Orthorhombic MnNiCo6B4 from first principles

This crystal was modelled from MnCo3B2 (Fmm2; itself made from Co2B by substitution) by replacing 50% of the Mn by Ni in an ordered pattern.

Structure relaxed by r2SCAN in the program VASP. Relaxed separately: PBEsol (VASP) and the machine-learned potential MACE-MPA-0.

Computing times, on virtual CPUs of a shared Intel Xeon server
Method | k-points | One run
r2SCAN (VASP) | 7×6×6 | not given
r2SCAN (GPAW) | 7×6×6 | 8.4 min on 8 CPUs
PBEsol (VASP) | 7×6×6 | not given
mBEEF (VASP) | 7×6×6 | not given
MACE-MPA-0 | n/a | under 1 s on 1 CPU
PBEsol+DMFT (w2dynamics) | 10×8×8 | not given
One run is the wall time to compute the 12-atom cell from scratch, at fixed geometry with those k-points, plus any analysis of its bands, orbitals and charges, which differs between methods. DMFT's k-points and times are for primitive cells, which can have fewer atoms, and one run covers its bands and all the iterations of its loop.

r2SCAN tends to overstate a metal's moments. The formation energy's elemental references include antiferromagnetic fcc Mn. The density of states is a broadened average over interpolated bands, and can be 20% or more from the value at the Fermi level itself. The spins were started parallel, and another order may lie lower.

data_MnNiCo6B4
_symmetry_space_group_name_H-M 'Amm2'
_symmetry_Int_Tables_number 38
_cell_length_a 4.189
_cell_length_b 7.118
_cell_length_c 7.057
_cell_angle_alpha 90
_cell_angle_beta 90
_cell_angle_gamma 90
loop_
_atom_site_label
_atom_site_fract_x
_atom_site_fract_y
_atom_site_fract_z
B1 0.2634 0.2546 0.2476
Ni1 0.5 0 0.8353
Mn1 0 0 0.3388
Co1 0.5 0.1646 0.4977
Co2 0 0.1692 0.0008
Co3 0.5 0 0.1627
Co4 0 0 0.6755

Property | r2SCAN | PBEsol | MACE-MPA-0
Formation energy (eV/atom) | −0.234 | −0.329 | −0.273
Spin moment per atom (μB) | 0.92 | 0.52 | n/a
Volume per atom (Å³) | 8.77 | 8.43 | 8.66
Bulk modulus (GPa) | n/a | n/a | 206
Density of states within 0.4 eV of E_F (states/eV per atom) | 0.66 | 0.96 | n/a

It has no band gap in r2SCAN, and the states at the Fermi level are mainly Co d. Dynamical mean-field theory (PBEsol+DMFT in w2dynamics; U = 7.3 eV and J = 0.88 eV on Co d; U = 6 eV and J = 0.76 eV on Mn d; U = 8.5 eV and J = 0.93 eV on Ni d) describes the paramagnet at 600 K. Such results depend on U and J. The paramagnet is a metal whose carriers scatter off the localised d electrons of Mn, so no mass enhancement is given. It has unscreened d moments of up to 2.5 μB.

At 0 K, MACE-MPA-0 finds no imaginary vibration at the zone centre. Its r2SCAN energy of mixing from MnCo3B2 and NiCo3B2 in the Fmm2 structure is +5 meV/atom.